Relaxed structures from a DFT study of interstitial H in LiTaO3 (R3c)

They can include metastable forms and reference structures, such as a clean host or a free molecule. Learned potentials proposed many of the starting structures, and made any amorphous part.

A periodic cell (HLi16O48Ta16, charge +1), relaxed in DD-RSH-CAM:
81
Lattice="5.1374 -8.8982 0 -5.1374 -8.8982 0 -5.1374 -2.9661 -9.201" pbc="T T T"
Li -7.691 -16.279 -9.198
Li -2.583 -16.316 -9.161
Li -5.124 -11.875 -9.185
Ta -5.111 -14.809 -8.465
Ta -7.671 -10.404 -8.46
Ta -2.57 -10.425 -8.455
Ta -5.137 -5.994 -8.482
Li -5.067 -17.787 -7.868
O -4.186 -19.537 -7.517
O -4.074 -16.121 -7.523
O -6.726 -15.096 -7.48
O -1.583 -15.074 -7.475
O -4.505 -13.306 -7.478
O -6.676 -11.696 -7.485
O -1.544 -11.708 -7.493
O -4.186 -10.616 -7.478
O -7.079 -8.879 -7.472
O -4.074 -7.236 -7.506
O -4.465 -4.44 -7.488
O -1.871 -8.95 -7.386
Li -7.623 -13.396 -6.879
Li -2.562 -13.38 -6.864
Li -5.114 -8.895 -6.861
Ta 0.072 -11.993 -6.256
Ta -2.575 -16.348 -6.153
Ta -5.126 -11.862 -6.148
Ta -2.532 -7.413 -6.141
H -1.109 -9.782 -6.023
O -0.723 -10.296 -5.297
O -3.159 -14.791 -5.2
O -6.154 -13.153 -5.187
O -0.99 -13.154 -5.194
O -3.512 -12.105 -5.166
O -5.736 -10.34 -5.183
O -3.567 -8.7 -5.185
O -6.067 -7.65 -5.186
O -3.168 -5.879 -5.195
O -3.531 -3.172 -5.164
O -3.551 -17.607 -5.135
O -0.952 -7.606 -5.099
Li -5.118 -14.797 -4.588
Li 2.568 -10.385 -4.572
Li -5.131 -5.947 -4.631
Li -2.646 -10.411 -4.457
Ta -2.558 -13.357 -3.865
Ta -5.129 -8.891 -3.868
Ta 0.041 -8.839 -3.833
Ta -2.548 -4.461 -3.848
O -1.598 -18.022 -2.87
O -1.542 -14.647 -2.885
O -4.176 -13.592 -2.88
O 0.96 -13.568 -2.873
O -1.937 -11.829 -2.899
O -4.093 -10.187 -2.903
O 1.021 -10.192 -2.91
O -1.586 -9.151 -2.883
O -4.497 -7.378 -2.876
O 0.653 -7.371 -2.851
O -1.54 -5.731 -2.866
O -1.938 -2.92 -2.894
Li -2.529 -16.324 -2.26
Li -5.108 -11.851 -2.308
Li 0.023 -11.842 -2.291
Li -2.535 -7.451 -2.288
Ta 0.016 -14.83 -1.596
Ta -2.552 -10.391 -1.563
Ta 2.594 -10.395 -1.57
Ta 0.03 -5.933 -1.542
O -3.574 -11.678 -0.602
O 1.563 -11.668 -0.602
O -0.928 -10.628 -0.582
O -3.152 -8.855 -0.61
O 1.979 -8.852 -0.595
O -1 -7.225 -0.59
O -0.613 -4.413 -0.579
O -0.931 -1.722 -0.581
O -0.989 -16.095 -0.549
O -0.589 -13.348 -0.534
O -3.546 -6.159 -0.518
O 1.636 -6.149 -0.545
Li -5.113 -8.894 -0.102

A periodic cell (HLi16O48Ta16, net moment 1 μB), relaxed in DD-RSH-CAM:
81
Lattice="5.1374 -8.8982 0 -5.1374 -8.8982 0 -5.1374 -2.9661 -9.201" pbc="T T T"
Li -2.567 -16.313 -9.186
Li -5.14 -11.869 -9.189
Li -2.565 -7.423 -9.188
Li 0.001 -11.867 -9.144
Ta -5.142 -14.833 -8.465
Ta -7.713 -10.389 -8.478
Ta -2.569 -10.386 -8.478
Ta -5.144 -5.929 -8.477
O -4.192 -19.527 -7.515
O -4.134 -16.128 -7.51
O -6.769 -15.051 -7.515
O -1.635 -15.07 -7.522
O -4.518 -13.304 -7.518
O -6.685 -11.672 -7.515
O -1.548 -11.659 -7.508
O -4.189 -10.611 -7.513
O -7.1 -8.86 -7.516
O -1.964 -8.843 -7.526
O -4.132 -7.216 -7.507
O -4.545 -4.401 -7.516
Li -2.541 -13.347 -6.886
Li -5.142 -8.902 -6.891
Li -0.015 -8.931 -6.89
Li -2.595 -4.43 -6.885
Ta -2.576 -16.319 -6.181
Ta -5.134 -11.873 -6.181
Ta -2.569 -7.415 -6.181
Ta -0.003 -11.867 -6.142
O -1.06 -13.212 -5.281
O -0.635 -10.268 -5.288
O -3.443 -3.21 -5.283
O -3.578 -17.612 -5.21
O -3.2 -14.804 -5.21
O -6.125 -13.165 -5.203
O -3.511 -12.089 -5.21
O -5.742 -10.338 -5.221
O -3.581 -8.701 -5.214
O -6.087 -7.648 -5.215
O -0.95 -7.618 -5.205
O -3.185 -5.887 -5.217
Li -7.687 -10.386 -4.595
Li -2.577 -10.367 -4.594
Li -5.145 -5.95 -4.598
Li 0.001 -5.935 -4.577
H 0 -11.86 -4.114
Ta -2.59 -13.36 -3.886
Ta -5.142 -8.901 -3.881
Ta -0.005 -8.881 -3.885
Ta -2.557 -4.462 -3.885
O -1.627 -18.027 -2.919
O -1.554 -14.632 -2.917
O -4.202 -13.579 -2.916
O 0.956 -13.575 -2.916
O -1.965 -11.835 -2.917
O -4.127 -10.187 -2.914
O 1.001 -10.175 -2.91
O -1.627 -9.137 -2.924
O -4.528 -7.37 -2.922
O 0.61 -7.366 -2.919
O -1.556 -5.743 -2.911
O -1.967 -2.918 -2.927
Li -2.571 -7.424 -2.282
Li 2.567 -7.416 -2.28
Li -0.008 -2.967 -2.283
Li -0.006 -11.871 -2.156
Ta 0.002 -14.837 -1.585
Ta -2.573 -10.388 -1.585
Ta 2.567 -10.384 -1.584
Ta -0.002 -5.935 -1.569
O -1.012 -16.113 -0.613
O -0.6 -13.299 -0.621
O -3.587 -11.671 -0.614
O 1.55 -11.667 -0.614
O -0.947 -10.62 -0.615
O -3.171 -8.859 -0.62
O 1.964 -8.849 -0.621
O -1.009 -7.227 -0.613
O -3.512 -6.168 -0.615
O 1.624 -6.158 -0.614
O -0.615 -4.407 -0.618
O -0.953 -1.717 -0.615

A periodic cell (HLi16O48Ta16, charge -1), relaxed in DD-RSH-CAM:
81
Lattice="5.1374 -8.8982 0 -5.1374 -8.8982 0 -5.1374 -2.9661 -9.201" pbc="T T T"
Li -5.145 -11.847 -9.19
Li -7.683 -7.421 -9.186
Li -2.581 -7.44 -9.19
Li 0.001 -11.867 -9.023
Ta -5.142 -14.833 -8.484
Ta -7.729 -10.396 -8.454
Ta -2.552 -10.397 -8.454
Ta -5.14 -5.908 -8.451
O -4.16 -19.535 -7.471
O -4.149 -16.138 -7.516
O -1.654 -15.091 -7.536
O -6.767 -15.034 -7.521
O -4.502 -13.312 -7.524
O -6.659 -11.68 -7.531
O -1.559 -11.628 -7.462
O -4.189 -10.6 -7.507
O -7.091 -8.867 -7.511
O -1.972 -8.815 -7.544
O -4.142 -7.223 -7.502
O -4.567 -4.428 -7.467
Li -2.501 -13.341 -6.891
Li -0.029 -8.966 -6.899
Li -5.141 -8.901 -6.9
Li -2.62 -4.398 -6.887
Ta -2.589 -16.321 -6.184
Ta -5.127 -11.883 -6.185
Ta -2.564 -7.402 -6.183
Ta -0.004 -11.861 -5.946
O -0.681 -10.146 -5.362
O -3.32 -3.231 -5.35
O -1.142 -13.308 -5.349
O -3.571 -17.625 -5.211
O -3.24 -14.836 -5.197
O -6.08 -13.181 -5.192
O -3.505 -12.078 -5.21
O -5.733 -10.346 -5.217
O -3.577 -8.69 -5.211
O -6.098 -7.651 -5.212
O -0.958 -7.57 -5.191
O -3.199 -5.887 -5.219
Li -0.022 -14.847 -4.606
Li -7.679 -10.399 -4.599
Li -2.572 -10.35 -4.602
Li -0.002 -5.935 -4.534
H -0.005 -11.851 -4.234
Ta -2.579 -13.366 -3.906
Ta -5.142 -8.901 -3.883
Ta -0.011 -8.888 -3.905
Ta -2.556 -4.45 -3.906
O -1.619 -18.017 -2.91
O -1.543 -14.634 -2.918
O -4.2 -13.591 -2.932
O 0.986 -13.608 -2.907
O -2.011 -11.849 -2.901
O -4.137 -10.187 -2.907
O 1.018 -10.13 -2.898
O -1.63 -9.152 -2.926
O -4.521 -7.38 -2.914
O 0.598 -7.366 -2.934
O -1.549 -5.736 -2.927
O -1.972 -2.909 -2.926
Li -0.011 -11.875 -2.367
Li -2.549 -7.411 -2.271
Li 2.544 -7.405 -2.267
Li -0.004 -2.991 -2.27
Ta 0.008 -14.841 -1.581
Ta -2.579 -10.39 -1.579
Ta 2.568 -10.377 -1.578
Ta -0.003 -5.933 -1.573
O -0.999 -16.116 -0.596
O -0.601 -13.305 -0.625
O -3.59 -11.67 -0.597
O 1.56 -11.666 -0.614
O -0.951 -10.614 -0.618
O -3.183 -8.868 -0.603
O 1.967 -8.849 -0.604
O -1.016 -7.228 -0.631
O -3.513 -6.17 -0.599
O 1.625 -6.165 -0.631
O -0.613 -4.405 -0.63
O -0.953 -1.704 -0.598

A periodic cell (HLi16O48Ta16, net moment 1 μB), relaxed in DD-RSH-CAM:
81
Lattice="5.1374 -8.8982 0 -5.1374 -8.8982 0 -5.1374 -2.9661 -9.201" pbc="T T T"
Li -2.56 -16.304 -9.168
Li -5.12 -11.865 -9.191
Ta -5.118 -14.809 -8.465
Ta -7.665 -10.411 -8.46
Ta -2.587 -10.424 -8.473
Ta -5.105 -5.964 -8.454
Li -5.076 -17.796 -7.864
O -4.185 -19.534 -7.524
O -4.077 -16.123 -7.525
O -6.726 -15.082 -7.477
O -1.582 -15.082 -7.475
O -4.494 -13.304 -7.489
O -6.676 -11.701 -7.48
O -1.59 -11.699 -7.514
O -4.206 -10.613 -7.492
O -7.078 -8.884 -7.473
O -4.071 -7.264 -7.503
O -4.441 -4.463 -7.528
O -1.878 -8.93 -7.418
Li -2.541 -13.379 -6.873
Li -5.11 -8.898 -6.878
Li -2.533 -4.474 -6.843
Ta -2.573 -16.343 -6.158
Ta 0.034 -11.955 -6.248
Ta -5.117 -11.873 -6.147
Ta -2.534 -7.416 -6.144
H -1.157 -9.764 -5.995
O -0.758 -10.253 -5.263
O -3.165 -14.798 -5.199
O -6.105 -13.174 -5.184
O -1.001 -13.173 -5.197
O -3.496 -12.094 -5.174
O -5.731 -10.346 -5.181
O -3.561 -8.711 -5.182
O -6.064 -7.651 -5.189
O -3.168 -5.898 -5.192
O -3.547 -17.613 -5.145
O -0.948 -7.608 -5.108
O -3.43 -3.209 -5.146
Li 2.559 -10.402 -4.576
Li -5.123 -5.934 -4.633
Li 0.002 -5.911 -4.55
Li -2.633 -10.406 -4.449
Ta -2.546 -13.356 -3.872
Ta -5.13 -8.893 -3.872
Ta -2.569 -4.406 -3.89
Ta 0.044 -8.845 -3.838
O -1.598 -18.014 -2.876
O -1.539 -14.646 -2.884
O -4.166 -13.583 -2.888
O 0.964 -13.572 -2.868
O -1.93 -11.825 -2.903
O -4.093 -10.186 -2.9
O 1.025 -10.206 -2.925
O -1.583 -9.144 -2.868
O -4.493 -7.378 -2.884
O 0.657 -7.368 -2.869
O -1.52 -5.738 -2.885
O -1.906 -2.915 -2.871
Li -5.106 -11.862 -2.274
Li 0.029 -11.848 -2.298
Li -2.517 -7.424 -2.309
Li 2.583 -7.411 -2.242
Ta 0.025 -14.835 -1.599
Ta -2.553 -10.39 -1.562
Ta 2.605 -10.401 -1.572
Ta -0.008 -5.91 -1.566
O -0.983 -16.094 -0.554
O -3.568 -11.697 -0.619
O 1.562 -11.666 -0.603
O -0.927 -10.626 -0.581
O -3.157 -8.864 -0.602
O 1.969 -8.85 -0.618
O -1.009 -7.23 -0.595
O 1.628 -6.155 -0.579
O -0.615 -4.407 -0.59
O -0.932 -1.719 -0.581
O -0.585 -13.347 -0.537
O -3.54 -6.158 -0.52
Li -5.122 -8.91 -0.02
Li 2.571 -4.452 0

A periodic cell (HLi16O48Ta16, net moment 1 μB), relaxed in HSE06:
81
Lattice="5.1374 -8.8982 0 -5.1374 -8.8982 0 -5.1374 -2.9661 -9.201" pbc="T T T"
Li -5.12 -11.895 -9.165
Li -7.703 -7.448 -9.189
Li 0.007 -11.879 -9.134
Ta -5.128 -14.844 -8.462
Ta -7.674 -10.406 -8.473
Ta -2.591 -10.39 -8.468
Ta -5.126 -5.955 -8.499
O -4.2 -19.506 -7.515
O -4.111 -16.146 -7.485
O -6.755 -15.061 -7.499
O -4.483 -13.304 -7.523
O -6.694 -11.698 -7.484
O -1.567 -11.694 -7.479
O -4.203 -10.596 -7.489
O -7.075 -8.864 -7.511
O -1.932 -8.854 -7.504
O -4.517 -4.444 -7.46
O -1.587 -15.049 -7.438
O -4.147 -7.217 -7.426
Li -7.692 -13.356 -6.906
Li -2.567 -13.348 -6.889
Li -5.141 -8.91 -6.86
Li 0.007 -8.911 -6.884
Ta -2.58 -16.348 -6.164
Ta -5.095 -11.878 -6.156
Ta 0.026 -11.83 -6.174
Ta -2.523 -7.446 -6.157
Li -5.108 -5.987 -5.562
O -3.562 -17.651 -5.188
O -3.16 -14.807 -5.185
O -6.059 -13.213 -5.215
O -3.443 -12.108 -5.201
O -5.728 -10.363 -5.182
O -0.637 -10.323 -5.203
O -3.544 -8.727 -5.172
O -6.051 -7.673 -5.223
O -0.899 -7.632 -5.183
O -3.17 -5.891 -5.223
O -3.505 -3.15 -5.2
O -0.905 -13.197 -5.115
Li -7.667 -10.392 -4.563
Li -2.555 -10.407 -4.568
Li 0.043 -5.954 -4.535
Ta -5.12 -8.884 -3.856
Ta -2.473 -4.441 -3.946
Ta -2.558 -13.378 -3.845
Ta 0.011 -8.918 -3.845
H 0.159 -13.382 -3.717
O 0.791 -13.483 -2.972
O -1.619 -18.019 -2.896
O -4.194 -13.572 -2.889
O -1.922 -11.836 -2.889
O -4.118 -10.218 -2.889
O 1.016 -10.218 -2.875
O -1.622 -9.126 -2.879
O -4.482 -7.397 -2.856
O 0.665 -7.401 -2.892
O -1.518 -5.818 -2.853
O -1.919 -2.921 -2.907
O -1.594 -14.668 -2.818
Li -5.13 -11.875 -2.321
Li -2.558 -7.402 -2.266
Li 2.552 -7.426 -2.243
Li -0.009 -11.798 -2.143
Ta -2.57 -10.397 -1.57
Ta 2.588 -10.404 -1.57
Ta -0.035 -5.96 -1.588
Ta -0.018 -14.897 -1.545
O -0.986 -16.175 -0.571
O -0.589 -13.33 -0.578
O -3.554 -11.716 -0.583
O 1.58 -11.71 -0.598
O -0.921 -10.624 -0.6
O -3.194 -8.884 -0.581
O 1.96 -8.876 -0.594
O -0.986 -7.292 -0.576
O -3.482 -6.152 -0.625
O 1.65 -6.176 -0.589
O -0.622 -4.426 -0.577
O -0.916 -1.707 -0.586
Li -2.531 -13.387 0.001

A periodic cell (HLi16O48Ta16, net moment 1 μB), relaxed in DD-RSH-CAM:
81
Lattice="5.1374 -8.8982 0 -5.1374 -8.8982 0 -5.1374 -2.9661 -9.201" pbc="T T T"
Li -5.121 -11.895 -9.174
Li -7.704 -7.451 -9.199
Li 0.006 -11.878 -9.14
Ta -5.126 -14.841 -8.466
Ta -7.673 -10.408 -8.473
Ta -2.596 -10.39 -8.466
Ta -5.127 -5.954 -8.5
O -4.194 -19.52 -7.517
O -4.104 -16.127 -7.482
O -6.743 -15.075 -7.497
O -4.497 -13.308 -7.525
O -6.687 -11.681 -7.483
O -1.562 -11.677 -7.477
O -4.196 -10.609 -7.488
O -7.096 -8.869 -7.508
O -1.951 -8.857 -7.499
O -4.534 -4.449 -7.459
O -1.577 -15.062 -7.436
O -4.143 -7.199 -7.423
Li -7.691 -13.355 -6.914
Li -2.566 -13.346 -6.9
Li -5.143 -8.909 -6.866
Li 0.007 -8.911 -6.891
Ta -2.576 -16.346 -6.167
Ta -5.093 -11.88 -6.158
Ta 0.026 -11.833 -6.174
Ta -2.525 -7.442 -6.16
Li -5.108 -5.986 -5.558
O -3.568 -17.632 -5.186
O -3.144 -14.814 -5.181
O -6.055 -13.199 -5.223
O -3.453 -12.12 -5.2
O -5.708 -10.369 -5.178
O -0.618 -10.33 -5.199
O -3.55 -8.707 -5.169
O -6.059 -7.685 -5.227
O -0.911 -7.645 -5.18
O -3.155 -5.892 -5.229
O -3.514 -3.151 -5.213
O -0.912 -13.186 -5.116
Li -7.666 -10.391 -4.573
Li -2.554 -10.406 -4.576
Li 0.041 -5.952 -4.542
Ta -2.478 -4.435 -3.951
Ta -5.119 -8.88 -3.861
Ta -2.554 -13.382 -3.848
Ta 0.012 -8.918 -3.848
H 0.173 -13.394 -3.69
O 0.797 -13.494 -2.957
O -1.609 -18.034 -2.895
O -4.181 -13.585 -2.888
O -1.941 -11.842 -2.886
O -4.111 -10.198 -2.888
O 1.021 -10.2 -2.874
O -1.611 -9.141 -2.877
O 0.651 -7.406 -2.888
O -1.933 -2.923 -2.9
O -1.59 -14.651 -2.81
O -4.502 -7.402 -2.847
O -1.502 -5.808 -2.845
Li -5.128 -11.874 -2.332
Li -2.558 -7.396 -2.274
Li 2.548 -7.425 -2.249
Li -0.01 -11.794 -2.146
Ta -2.568 -10.395 -1.573
Ta 2.586 -10.403 -1.573
Ta -0.038 -5.959 -1.59
Ta -0.023 -14.898 -1.539
O -0.994 -16.162 -0.565
O -0.576 -13.337 -0.569
O -3.562 -11.697 -0.58
O 1.572 -11.694 -0.599
O -0.932 -10.64 -0.601
O -3.176 -8.889 -0.579
O 1.978 -8.88 -0.592
O -0.994 -7.273 -0.569
O -3.494 -6.165 -0.622
O 1.642 -6.193 -0.586
O -0.604 -4.432 -0.572
O -0.929 -1.722 -0.583
Li -2.533 -13.388 -0.009
